Computed properties of V3ZrS3Se5 (Cm)

This crystal was modelled from Hf3ZrS3Se5 (Cm; itself made from HfSe2 by substitution) by replacing Hf by V.

Structure relaxed by r2SCAN+D3(BJ) in the program VASP. Relaxed separately: rev-vdW-DF2 (VASP).

Computing times, on virtual CPUs of a shared Intel Xeon server
Method | k-points | One run
r2SCAN+D3(BJ) (VASP) | 8×5×8 | not given
rev-vdW-DF2 (VASP) | 8×5×8 | not given
HSE06+D3(BJ) (VASP) | 4×3×4 | not given
PBEsol+DMFT (w2dynamics) | 10×6×10 | 18 min on 16 CPUs
One run is the wall time to compute the 12-atom cell from scratch, at fixed geometry with those k-points, plus any analysis of its bands, orbitals and charges, which differs between methods. DMFT's k-points and times are for primitive cells, which can have fewer atoms, and one run covers its bands and all the iterations of its loop.

r2SCAN+D3(BJ) tends to overstate a metal's moments. The formation energy's elemental references include the S8 molecule. The density of states is a broadened average over interpolated bands, and can be 20% or more from the value at the Fermi level itself. The spins were started parallel, and another order may lie lower.

The crystal is monoclinic, Cm (No. 8), with a = 24.450 Å, b = 3.437 Å, c = 6.044 Å, β = 104.2°. Its sites are S 2a (0.8110, 0, 0.149), 2a (0.3060, 0, 0.639), 2a (0.0629, 0, 0.381); Se 2a (0.4330, 0, 0.084), 2a (0.9306, 0, 0.610), 2a (0.6906, 0, 0.358), 2a (0.5665, 0, 0.918), 2a (0.1880, 0, 0.849); Zr 2a (0.5018, 0, 0.498); V 2a (0.0001, 0, 0.002), 2a (0.2514, 0, 0.235), 2a (0.7579, 0, 0.777).

Property | Method and value
Formation energy (eV/atom) | r2SCAN+D3(BJ) gives −1.071, rev-vdW-DF2 gives −0.943
Spin moment per atom (μB) | r2SCAN+D3(BJ) gives 0.27, rev-vdW-DF2 gives 0.20
Volume per atom (Å³) | r2SCAN+D3(BJ) gives 20.51, rev-vdW-DF2 gives 19.95
Density of states within 0.4 eV of E_F (states/eV per atom) | r2SCAN+D3(BJ) gives 0.46, rev-vdW-DF2 gives 0.68

It has no band gap in r2SCAN+D3(BJ), and the states at the Fermi level are mainly V d. Dynamical mean-field theory (PBEsol+DMFT in w2dynamics; U = 4.9 eV and J = 0.64 eV on V d; a static U of 3 eV on S p and 3 eV on Se p) describes the paramagnet at 600 K. Such results depend on U and J, and some true Mott insulators stay metals. The paramagnet is a metal whose quasiparticles are damped, so its mass enhancement is rough. It has a mass enhancement of 1.8 and unscreened d moments of up to 0.9 μB.